Relaxed structures: GeSiO4

One point defect at a time was put into GeSiO4: O vacancy (next to 1 Ge and 2 Si); Ge-on-Si antisite. The perfect cell has 36 atoms. Its lattice was held, and the atoms relaxed.

A neutral O vacancy (next to 1 Ge and 2 Si) in GeSiO4 (P21/c), 36-atom cell, relaxed in PBE (VASP):
35
Lattice="2.1567 4.3676 -4.697 5.1694 -4.3676 0.0367 -3.0127 -4.3676 -4.7337" pbc="T T T"
Si 4.294 -4.368 -9.354
O 3.213 -3.08 -8.625
O -0.822 -0.871 -7.858
O 1.806 -1.43 -7.725
Ge 0.693 -4.317 -7.062
Si 3.237 -2.178 -7.067
Si -1.877 -2.113 -7.127
Ge 0.905 0.167 -6.984
O -0.506 -2.985 -6.437
O 4.631 -2.945 -6.363
O 2.147 -3.478 -6.245
O 3.23 -5.675 -5.483
O 3.201 -1.247 -5.496
O 0.702 -5.157 -5.375
O 0.671 -0.862 -5.28
O 5.862 -0.779 -5.315
Si 2.169 -4.405 -4.696
Ge -0.46 -2.222 -4.713
Ge 4.718 -2.169 -4.691
Si 2.087 -0.059 -4.671
Ge 4.712 2.171 -4.681
O -1.577 -3.59 -4.104
O 3.559 0.779 -4.053
O 3.589 -3.577 -4.024
O 1.07 1.304 -3.971
O 1.056 -3.103 -3.863
O 2.191 -5.274 -3.137
O 2.193 -0.867 -3.12
O -0.368 -1.469 -2.952
O 4.807 -1.39 -2.987
Si 1.188 -2.058 -2.436
Ge 3.68 -4.37 -2.32
O 2.442 -3.012 -1.69
O 5.151 -3.5 -1.545
O 1.044 -1.37 -0.807

A neutral Ge-on-Si antisite in GeSiO4 (P21/c), 36-atom cell, relaxed in PBE (VASP):
36
Lattice="2.1567 4.3676 -4.697 5.1694 -4.3676 0.0367 -3.0127 -4.3676 -4.7337" pbc="T T T"
O 3.201 -3.093 -8.698
O -0.861 -0.863 -7.855
O 1.728 -1.375 -7.761
Si -1.926 -2.172 -7.077
Ge 0.65 0 -7.064
Ge 3.235 -2.184 -7.045
O -0.498 -2.968 -6.412
O 4.742 -2.993 -6.33
O 2.162 0.863 -6.273
O 2.106 -3.519 -6.246
O 3.252 -5.664 -5.474
O 0.71 -5.17 -5.356
O 3.269 -1.274 -5.393
O 0.74 -0.804 -5.363
O 5.902 -0.796 -5.346
Si 2.157 -4.368 -4.697
Ge -0.428 -2.184 -4.715
Ge 4.763 -2.172 -4.655
Si 2.155 0.006 -4.683
O -1.596 -3.563 -4.067
O 3.603 -3.565 -4.038
O 3.58 0.796 -4.012
O 1.061 -3.071 -3.92
O 1.078 1.31 -3.914
O 2.207 -5.216 -3.148
O 2.151 -0.879 -3.109
O -0.358 -1.399 -3.018
O 4.815 -1.39 -2.965
Si 1.07 -2.195 -2.354
Ge 3.689 -4.35 -2.342
Ge 3.637 -0.017 -2.319
O 2.511 -2.977 -1.695
O 5.175 -3.489 -1.551
O 1.079 -1.31 -0.783
Ge 2.563 -2.195 -0.005
Si 0.002 -0.006 -0.014
